Relaxed structures: Hf2SnGeO8

One point defect at a time was put into Hf2SnGeO8: O vacancy (next to 1 Ge and 2 Hf); Ge-on-Hf antisite; H interstitial. The perfect cell has 24 atoms. Its lattice was held, and the atoms relaxed.

Hf2SnGeO8 (P2/m), relaxed in r2SCAN:
{"group": "P2/m", "cell": {"a": 4.714, "b": 3.135, "c": 9.465, "beta": 91.0}, "sites": [["Ge", "1e", 0.5, 0.5, 0], ["Hf", "2m", 0.0031, 0, 0.7612], ["O", "2m", 0.3039, 0, 0.5991], ["O", "2m", 0.3154, 0, 0.0892], ["O", "2n", 0.191, 0.5, 0.3409], ["O", "2n", 0.2184, 0.5, 0.8605], ["Sn", "1h", 0.5, 0.5, 0.5]]}

Hf2SnGeO8 (P2/m), relaxed in PBEsol:
{"group": "P2/m", "cell": {"a": 4.72, "b": 3.132, "c": 9.476, "beta": 90.94}, "sites": [["Ge", "1e", 0.5, 0.5, 0], ["Hf", "2m", 0.0026, 0, 0.7612], ["O", "2m", 0.3028, 0, 0.5994], ["O", "2m", 0.3151, 0, 0.0895], ["O", "2n", 0.1904, 0.5, 0.3404], ["O", "2n", 0.2169, 0.5, 0.8599], ["Sn", "1h", 0.5, 0.5, 0.5]]}

Hf2SnGeO8 (P2/m), relaxed in r2SCAN+D3(BJ):
{"group": "P2/m", "cell": {"a": 4.703, "b": 3.13, "c": 9.443, "beta": 91.0}, "sites": [["Ge", "1e", 0.5, 0.5, 0], ["Hf", "2m", 0.0031, 0, 0.7612], ["O", "2m", 0.3037, 0, 0.5992], ["O", "2m", 0.3156, 0, 0.0893], ["O", "2n", 0.1913, 0.5, 0.341], ["O", "2n", 0.2184, 0.5, 0.8606], ["Sn", "1h", 0.5, 0.5, 0.5]]}

A neutral O vacancy (next to 1 Ge and 2 Hf) in Hf2SnGeO8 (P2/m), 24-atom cell, relaxed in r2SCAN:
23
Lattice="-4.7142 3.1345 -0.0414 4.7142 3.1345 0.0414 -0.0828 3.1345 -9.4645" pbc="T T T"
Ge 2.13 4.702 -9.381
O -1.43 6.054 -8.624
O 3.284 6.484 -8.583
O 0.958 7.836 -8.097
Hf -0.078 3.091 -7.197
Hf -0.078 6.313 -7.197
O -0.799 4.702 -6.182
O 3.747 4.702 -6.236
O 1.461 3.135 -5.738
O 1.461 6.268 -5.738
Sn -2.377 4.702 -4.747
Sn 2.261 4.702 -4.678
O -1.481 3.119 -3.818
O -1.481 6.285 -3.818
O -3.843 4.702 -3.265
O 0.789 4.702 -3.273
Hf -0.063 3.144 -2.225
Hf -0.063 6.26 -2.225
O -1.05 1.567 -1.393
O -1.131 4.702 -1.299
O -3.269 3.016 -0.874
O 1.445 3.253 -0.833
Ge -2.337 1.567 -0.022

A neutral O vacancy (next to 1 Ge and 2 Hf) in Hf2SnGeO8 (P2/m), 24-atom cell, relaxed in PBEsol:
23
Lattice="-4.7201 3.1323 -0.0387 4.7201 3.1323 0.0387 -0.0774 3.1323 -9.4757" pbc="T T T"
Ge 2.154 4.698 -9.381
O -1.425 6.057 -8.635
O 3.295 6.472 -8.597
O 0.961 7.831 -8.096
Hf -0.077 3.087 -7.203
Hf -0.077 6.31 -7.203
O 3.752 4.698 -6.252
O -0.791 4.698 -6.193
O 1.465 3.133 -5.754
O 1.465 6.263 -5.754
Sn -2.378 4.698 -4.749
Sn 2.261 4.698 -4.681
O -1.475 3.115 -3.821
O -1.475 6.281 -3.821
O -3.85 4.698 -3.263
O 0.786 4.698 -3.275
Hf -0.058 3.141 -2.225
Hf -0.058 6.255 -2.225
O -1.051 1.566 -1.4
O -1.123 4.698 -1.316
O -3.281 3.014 -0.869
O 1.439 3.251 -0.831
Ge -2.345 1.566 -0.024

A neutral O vacancy (next to 1 Ge and 2 Hf) in Hf2SnGeO8 (P2/m), 24-atom cell, relaxed in r2SCAN+D3(BJ):
23
Lattice="-4.703 3.1298 -0.0411 4.703 3.1298 0.0411 -0.0822 3.1298 -9.4427" pbc="T T T"
Ge 2.122 4.695 -9.351
O -1.428 6.049 -8.607
O 3.275 6.47 -8.566
O 0.96 7.825 -8.079
Hf -0.073 3.088 -7.183
Hf -0.073 6.301 -7.183
O -0.798 4.695 -6.167
O 3.742 4.695 -6.222
O 1.459 3.131 -5.727
O 1.459 6.258 -5.727
Sn -2.371 4.695 -4.737
Sn 2.26 4.695 -4.669
O -1.476 3.115 -3.809
O -1.476 6.274 -3.809
O -3.834 4.695 -3.258
O 0.79 4.695 -3.265
Hf -0.064 3.14 -2.22
Hf -0.064 6.25 -2.22
O -1.054 1.565 -1.392
O -1.132 4.695 -1.293
O -3.264 3.016 -0.868
O 1.439 3.243 -0.826
Ge -2.333 1.565 -0.022

A neutral Ge-on-Hf antisite in Hf2SnGeO8 (P2/m), 24-atom cell, relaxed in r2SCAN:
24
Lattice="-4.7142 3.1345 -0.0414 4.7142 3.1345 0.0414 -0.0828 3.1345 -9.4645" pbc="T T T"
O 3.195 6.269 -8.734
O -1.591 6.269 -8.613
O 0.964 4.743 -8.152
O 0.964 7.795 -8.152
Hf -0.005 3.135 -7.223
Hf -0.087 6.269 -7.181
O -0.963 4.662 -6.242
O 3.751 4.741 -6.201
O 1.419 3.135 -5.671
O 1.348 6.269 -5.554
Sn -2.403 4.703 -4.685
Sn 2.311 4.7 -4.644
O -1.439 6.269 -3.799
O -1.467 3.135 -3.677
O 0.808 1.676 -3.163
O 0.808 4.593 -3.163
Ge -0.025 3.135 -2.269
Hf -0.058 6.269 -2.233
O -0.977 1.69 -1.379
O -0.977 4.579 -1.379
O 1.466 3.135 -0.963
O -3.245 3.135 -0.877
Ge -2.353 1.585 -0.078
Ge -2.353 4.684 -0.078

A neutral Ge-on-Hf antisite in Hf2SnGeO8 (P2/m), 24-atom cell, relaxed in PBEsol:
24
Lattice="-4.7201 3.1323 -0.0387 4.7201 3.1323 0.0387 -0.0774 3.1323 -9.4757" pbc="T T T"
O 3.211 6.265 -8.742
O -1.59 6.265 -8.616
O 0.962 4.745 -8.155
O 0.962 7.784 -8.155
Hf 0 3.132 -7.237
Hf -0.089 6.265 -7.184
O -0.959 4.654 -6.255
O 3.761 4.742 -6.217
O 1.421 3.132 -5.685
O 1.344 6.265 -5.566
Sn -2.404 4.7 -4.692
Sn 2.316 4.697 -4.654
O -1.435 6.265 -3.802
O -1.467 3.132 -3.683
O 0.81 1.666 -3.166
O 0.81 4.598 -3.166
Ge -0.022 3.132 -2.271
Hf -0.057 6.265 -2.235
O -0.971 1.684 -1.381
O -0.971 4.58 -1.381
O 1.479 3.132 -0.966
O -3.252 3.132 -0.876
Ge -2.357 1.582 -0.073
Ge -2.357 4.682 -0.073

A neutral Ge-on-Hf antisite in Hf2SnGeO8 (P2/m), 24-atom cell, relaxed in r2SCAN+D3(BJ):
24
Lattice="-4.703 3.1298 -0.0411 4.703 3.1298 0.0411 -0.0822 3.1298 -9.4427" pbc="T T T"
O 3.19 6.26 -8.716
O -1.588 6.26 -8.592
O 0.963 4.739 -8.134
O 0.963 7.78 -8.134
Hf -0.003 3.13 -7.209
Hf -0.088 6.26 -7.161
O -0.963 4.653 -6.227
O 3.74 4.737 -6.186
O 1.415 3.13 -5.659
O 1.342 6.26 -5.54
Sn -2.397 4.696 -4.674
Sn 2.306 4.693 -4.632
O -1.434 6.26 -3.79
O -1.461 3.13 -3.667
O 0.808 1.673 -3.156
O 0.808 4.587 -3.156
Ge -0.025 3.13 -2.266
Hf -0.059 6.26 -2.226
O -0.975 1.69 -1.376
O -0.975 4.57 -1.376
O 1.463 3.13 -0.963
O -3.238 3.13 -0.874
Ge -2.348 1.582 -0.078
Ge -2.348 4.678 -0.078

A neutral H interstitial in Hf2SnGeO8 (P2/m), 24-atom cell, relaxed in r2SCAN:
25
Lattice="-4.7142 3.1345 -0.0414 4.7142 3.1345 0.0414 -0.0828 3.1345 -9.4645" pbc="T T T"
Ge -2.367 4.701 -9.333
Ge 2.348 4.828 -9.292
O -1.622 6.332 -8.53
O 3.169 6.332 -8.459
O 0.902 4.761 -8.109
O 0.902 7.902 -8.109
Hf 0.009 3.197 -7.086
Hf -0.065 6.332 -7.14
O -0.948 4.762 -6.129
O 3.766 4.767 -6.087
O 1.407 3.197 -5.596
O 1.396 6.332 -5.642
Sn -2.411 4.737 -4.698
Sn 2.303 4.792 -4.657
O -1.56 6.332 -3.721
O -1.502 3.197 -3.642
O -3.855 4.721 -3.235
O 0.859 4.808 -3.194
Hf -0.219 6.332 -2.257
Hf 0.087 3.197 -2.194
H -2.54 3.197 -1.73
O -0.964 1.666 -1.228
O -0.964 4.728 -1.228
O -3.163 3.197 -0.977
O 1.598 3.197 -0.787

A neutral H interstitial in Hf2SnGeO8 (P2/m), 24-atom cell, relaxed in PBEsol:
25
Lattice="-4.7201 3.1323 -0.0387 4.7201 3.1323 0.0387 -0.0774 3.1323 -9.4757" pbc="T T T"
Ge -2.367 4.702 -9.346
Ge 2.353 4.82 -9.307
O -1.622 6.327 -8.531
O 3.176 6.327 -8.466
O 0.896 4.758 -8.115
O 0.896 7.896 -8.115
Hf 0.008 3.195 -7.096
Hf -0.063 6.327 -7.148
O -0.943 4.759 -6.138
O 3.777 4.764 -6.099
O 1.395 6.327 -5.652
O 1.404 3.195 -5.602
Sn -2.413 4.733 -4.701
Sn 2.307 4.789 -4.663
O -1.557 6.327 -3.718
O -1.51 3.195 -3.624
O -3.865 4.716 -3.233
O 0.855 4.806 -3.194
Hf -0.215 6.327 -2.255
Hf 0.094 3.195 -2.199
H -2.517 3.195 -1.755
O -0.951 1.667 -1.231
O -0.951 4.723 -1.231
O -3.153 3.195 -0.988
O 1.602 3.195 -0.796

A neutral H interstitial in Hf2SnGeO8 (P2/m), 24-atom cell, relaxed in r2SCAN+D3(BJ):
25
Lattice="-4.703 3.1298 -0.0411 4.703 3.1298 0.0411 -0.0822 3.1298 -9.4427" pbc="T T T"
Ge -2.361 4.695 -9.312
Ge 2.342 4.82 -9.271
O -1.62 6.322 -8.509
O 3.161 6.322 -8.439
O 0.9 4.754 -8.094
O 0.9 7.89 -8.094
Hf 0.009 3.192 -7.071
Hf -0.064 6.322 -7.125
O -0.947 4.755 -6.114
O 3.756 4.76 -6.073
O 1.402 3.192 -5.582
O 1.392 6.322 -5.63
Sn -2.405 4.729 -4.687
Sn 2.298 4.785 -4.646
O -1.556 6.322 -3.711
O -1.497 3.192 -3.632
O -3.845 4.712 -3.227
O 0.858 4.802 -3.186
Hf 0.088 3.192 -2.19
Hf -0.219 6.322 -2.248
H -2.533 3.192 -1.728
O -0.962 1.665 -1.222
O -0.962 4.72 -1.222
O -3.154 3.192 -0.974
O 1.596 3.192 -0.787
